Relaxed structures: KBiSTe

Films of KBiSTe with (11-20) faces were cut to different thicknesses. Each has the bulk's composition, and bare surfaces. Indices refer to the conventional cell of the ordered crystal (R3m). The in-plane lattice was held at the bulk's, and all atoms relaxed.

The (11-20) surface of KBiSTe (R3m), 4.3 Å film, relaxed in HSE06:
8
Lattice="8.2622 0.007 0 -2.268 7.1359 0 0 0 15.1437" pbc="T T F"
Te 3.943 5.191 6.323
K 7.043 3.339 6.416
Bi 3.748 0.066 6.832
S 1.511 1.805 6.978
S 0.377 5.373 8.166
Bi 2.614 3.634 8.311
K 5.909 6.907 8.728
Te 5.077 1.623 8.821

The (11-20) surface of KBiSTe (R3m), 4.3 Å film, relaxed in PBEsol:
8
Lattice="8.1701 -0.0012 0 -2.2498 7.0786 0 0 0 15.1437" pbc="T T F"
Te 3.921 5.168 6.327
K 6.961 3.306 6.417
Bi 3.708 0.054 6.841
S 1.464 1.77 6.956
S 0.339 5.309 8.188
Bi 2.583 3.593 8.303
K 5.836 6.845 8.727
Te 5.046 1.629 8.817

The (11-20) surface of KBiSTe (R3m), 4.3 Å film, relaxed in r2SCAN:
8
Lattice="8.2322 -0.0125 0 -2.2766 7.1631 0 0 0 15.1437" pbc="T T F"
Te 3.936 5.209 6.308
K 7.008 3.322 6.386
Bi 3.736 0.064 6.836
S 1.482 1.799 6.986
S 0.343 5.38 8.157
Bi 2.597 3.646 8.308
Te 5.074 1.627 8.835
K 5.87 6.904 8.757

The (11-20) surface of KBiSTe (R3m), 6.4 Å film, relaxed in HSE06:
12
Lattice="8.2622 0.007 0 -2.268 7.1359 0 0 0 17.2874" pbc="T T F"
K -1.001 3.496 6.233
Te 4.05 5.042 6.326
S 1.421 1.493 6.554
Bi 3.422 0.124 6.682
Te 5.045 1.703 8.644
Bi 2.886 3.786 8.644
S 0.445 5.602 8.644
K 5.781 6.925 8.644
Bi 3.422 0.124 10.606
S 1.421 1.493 10.733
Te 4.05 5.042 10.961
K -1.001 3.496 11.055

The (11-20) surface of KBiSTe (R3m), 6.4 Å film, relaxed in PBEsol:
12
Lattice="8.1701 -0.0012 0 -2.2498 7.0786 0 0 0 17.2874" pbc="T T F"
K -0.989 3.493 6.255
Te 3.887 5.035 6.334
Bi 3.471 0.072 6.718
S 1.458 1.543 6.677
Te 5.065 1.742 8.644
Bi 2.734 3.635 8.644
S 0.409 5.469 8.644
K 5.708 6.843 8.644
Bi 3.471 0.072 10.57
S 1.458 1.543 10.61
K -0.989 3.493 11.032
Te 3.887 5.035 10.953

The (11-20) surface of KBiSTe (R3m), 6.4 Å film, relaxed in r2SCAN:
12
Lattice="8.2322 -0.0125 0 -2.2766 7.1631 0 0 0 17.2874" pbc="T T F"
K -0.974 3.544 6.255
Te 4.006 5.053 6.307
S 1.398 1.489 6.568
Bi 3.41 0.106 6.675
Te 5.057 1.7 8.644
Bi 2.862 3.78 8.644
S 0.41 5.587 8.644
K 5.733 6.92 8.644
Bi 3.41 0.106 10.613
S 1.398 1.489 10.719
K -0.974 3.544 11.033
Te 4.006 5.053 10.98

The (11-20) surface of KBiSTe (R3m), 8.6 Å film, relaxed in HSE06:
16
Lattice="8.2622 0.007 0 -2.268 7.1359 0 0 0 19.4312" pbc="T T F"
K 7.124 3.433 6.14
Te 3.921 5.18 6.202
S 1.522 1.761 6.679
Bi 1.38 7.102 6.668
Bi 2.632 3.549 8.194
S 0.353 5.372 8.201
Te 5.103 1.669 8.488
K 5.918 7.008 8.526
K 7.052 3.441 10.905
Te 3.969 5.237 10.943
S 1.487 1.804 11.23
Bi 1.498 7.117 11.237
Bi 2.514 3.534 12.763
S 0.388 5.329 12.752
Te 5.055 1.612 13.23
K 5.99 7.001 13.291

The (11-20) surface of KBiSTe (R3m), 8.6 Å film, relaxed in PBEsol:
16
Lattice="8.1701 -0.0012 0 -2.2498 7.0786 0 0 0 19.4312" pbc="T T F"
K 7.055 3.425 6.262
Te 3.885 5.148 6.326
S 1.487 1.731 6.703
Bi 1.352 7.004 6.777
Bi 2.577 3.481 8.314
S 0.331 5.322 8.408
Te 5.062 1.658 8.573
K 5.858 6.985 8.578
K 6.983 3.446 10.853
Te 3.937 5.197 10.858
S 1.455 1.783 11.023
Bi 1.453 7.02 11.117
Bi 2.477 3.464 12.655
S 0.362 5.27 12.728
Te 5.01 1.609 13.105
K 5.93 6.964 13.169

The (11-20) surface of KBiSTe (R3m), 8.6 Å film, relaxed in r2SCAN:
16
Lattice="8.2322 -0.0125 0 -2.2766 7.1631 0 0 0 19.4312" pbc="T T F"
K 7.1 3.447 6.142
Te 3.907 5.203 6.231
S 1.491 1.754 6.689
Bi 1.345 7.092 6.699
Bi 2.614 3.536 8.222
S 0.319 5.373 8.278
Te 5.101 1.665 8.489
K 5.892 7.044 8.594
K 7.031 3.462 10.837
Te 3.963 5.247 10.942
S 1.457 1.792 11.154
Bi 1.476 7.118 11.21
Bi 2.483 3.511 12.732
S 0.352 5.335 12.742
Te 5.045 1.621 13.2
K 5.962 7.029 13.29
